Computed properties of CrBiMoSb3 (Pm)

The starting structure is that of CrSb2 (Pnnm), with 1/2 of the Cr replaced by Mo and 1/4 of the Sb replaced by Bi in one ordered arrangement.

How was it computed?
VASP relaxed the cell in PBEsol, with PBE PAW potentials (Cr_pv, Mo_sv, Sb, Bi_d), a 500 eV cutoff, Gaussian smearing of 0.1 eV. A copy was also relaxed with the machine-learned potential MACE-MPA-0.

Computing times, on virtual CPUs of a shared server
Method | k-points | One run
PBEsol (VASP) | 6×11×5 | 3.9 min on 8 CPUs
r2SCAN (VASP) | 6×11×5 | 11 min on 8 CPUs
MACE-MPA-0 | n/a | under 1 s on 1 CPU
One run is the wall time to compute the 6-atom cell from scratch, at fixed geometry with those k-points, plus any analysis of its bands, orbitals and charges, which differs between methods.

The spins were started parallel, and another order may lie lower. The k-mesh alone can make changes of about 3% in the density of states, so its trend here is hardly resolved.

Where are the atoms?
data_CrBiMoSb3
_symmetry_space_group_name_H-M 'Pm'
_symmetry_Int_Tables_number 6
_cell_length_a 6.179
_cell_length_b 3.217
_cell_length_c 6.972
_cell_angle_alpha 90
_cell_angle_beta 91.4
_cell_angle_gamma 90
loop_
_atom_site_label
_atom_site_fract_x
_atom_site_fract_y
_atom_site_fract_z
Cr1 0.9901 0 0.0037
Mo1 0.5039 0.5 0.4946
Sb1 0.8214 0 0.638
Sb2 0.6859 0.5 0.1451
Sb3 0.1821 0 0.3599
Bi1 0.3166 0.5 0.8587

What does the calculation predict?
Property | Method and value
Formation energy (eV/atom) | PBEsol gives 0.216, MACE-MPA-0 gives 0.193
Spin moment per atom (μB) | PBEsol gives 0.52
Volume per atom (Å³) | PBEsol gives 23.09, MACE-MPA-0 gives 24.15
Bulk modulus (GPa) | MACE-MPA-0 gives 60

It has no band gap in PBEsol, and the states at the Fermi level are mainly Mo d and Cr d. r2SCAN in the program VASP disagrees on the spin moment per atom, giving 0.80 μB. Local-orbital PW91 in the program SIESTA disagrees on the spin moment per atom, giving 0.80 μB. Local-orbital PBE in the program CP2K has no result, as it didn't converge within the allowed steps.

What is known of its stability?
At 0 K, MACE-MPA-0 finds it unstable, with imaginary vibration in a supercell of 12 atoms (down to 94i cm⁻¹). In PBEsol it is unstable against its elements.